Relaxed structures: Sr2BiNbO6

In Sr2BiNbO6, every Bi atom was replaced by Al, Ti or La. Each began in the structure of Sr2BiNbO6, and the atoms and the lattice relaxed within its symmetry.

Sr2BiNbO6 (P4/mmm), unstable to distortion according to a learned potential, relaxed in PBE (VASP):
{"group": "P4/mmm", "cell": {"a": 4.278, "c": 8.509}, "sites": [["Bi", "1c", 0.5, 0.5, 0], ["Nb", "1d", 0.5, 0.5, 0.5], ["O", "2e", 0, 0.5, 0.5], ["O", "2f", 0, 0.5, 0], ["O", "2h", 0.5, 0.5, 0.2743], ["Sr", "2g", 0, 0, 0.2538]]}
